Relaxed structures: Cu2InAlS4

In Cu2InAlS4, every In atom was replaced by Sc or Tl. Each began in the structure of Cu2InAlS4, and the atoms and the lattice relaxed within its symmetry.

Cu2InAlS4 (I-42m), relaxed in PBEsol+U (VASP):
{"group": "I-42m", "cell": {"a": 5.376, "c": 10.717}, "sites": [["Al", "2b", 0, 0, 0.5], ["Cu", "4d", 0, 0.5, 0.25], ["In", "2a", 0, 0, 0], ["S", "8i", 0.233, 0.233, 0.6324]]}

Cu2InAlS4 (I-42m), relaxed in r2SCAN+rVV10 (our DFT code):
{"group": "I-42m", "cell": {"a": 5.399, "c": 10.686}, "sites": [["Al", "2b", 0, 0, 0.5], ["Cu", "4d", 0, 0.5, 0.25], ["In", "2a", 0, 0, 0], ["S", "8i", 0.2325, 0.2325, 0.6316]]}

Cu2InAlS4 (I-42m), relaxed in PBE0 (our DFT code):
{"group": "I-42m", "cell": {"a": 5.423, "c": 10.86}, "sites": [["Al", "2b", 0, 0, 0.5], ["Cu", "4d", 0, 0.5, 0.25], ["In", "2a", 0, 0, 0], ["S", "8i", 0.2331, 0.2331, 0.6285]]}

Cu2ScAlS4 (I-42m), relaxed in PBEsol (our DFT code):
{"group": "I-42m", "cell": {"a": 5.458, "c": 10.255}, "sites": [["Al", "2b", 0, 0, 0.5], ["Cu", "4d", 0, 0.5, 0.25], ["S", "8i", 0.2351, 0.2351, 0.6314], ["Sc", "2a", 0, 0, 0]]}

Cu2ScAlS4 (I-42m), relaxed in PBE0 (our DFT code):
{"group": "I-42m", "cell": {"a": 5.505, "c": 10.481}, "sites": [["Al", "2b", 0, 0, 0.5], ["Cu", "4d", 0, 0.5, 0.25], ["S", "8i", 0.2344, 0.2344, 0.6271], ["Sc", "2a", 0, 0, 0]]}

Cu2ScAlS4 (I-42m), relaxed in HSE06 (our DFT code):
{"group": "I-42m", "cell": {"a": 5.507, "c": 10.49}, "sites": [["Al", "2b", 0, 0, 0.5], ["Cu", "4d", 0, 0.5, 0.25], ["S", "8i", 0.2343, 0.2343, 0.6271], ["Sc", "2a", 0, 0, 0]]}

Cu2TlAlS4 (I-42m), relaxed in PBEsol+U (VASP):
{"group": "I-42m", "cell": {"a": 5.433, "c": 10.715}, "sites": [["Al", "2b", 0, 0, 0.5], ["Cu", "4d", 0, 0.5, 0.25], ["S", "8i", 0.2269, 0.2269, 0.6357], ["Tl", "2a", 0, 0, 0]]}

Cu2TlAlS4 (I-42m), relaxed in r2SCAN+rVV10 (our DFT code):
{"group": "I-42m", "cell": {"a": 5.467, "c": 10.675}, "sites": [["Al", "2b", 0, 0, 0.5], ["Cu", "4d", 0, 0.5, 0.25], ["S", "8i", 0.2254, 0.2254, 0.6355], ["Tl", "2a", 0, 0, 0]]}

Cu2TlAlS4 (I-42m), relaxed in PBE0 (our DFT code):
{"group": "I-42m", "cell": {"a": 5.473, "c": 10.867}, "sites": [["Al", "2b", 0, 0, 0.5], ["Cu", "4d", 0, 0.5, 0.25], ["S", "8i", 0.2279, 0.2279, 0.6313], ["Tl", "2a", 0, 0, 0]]}
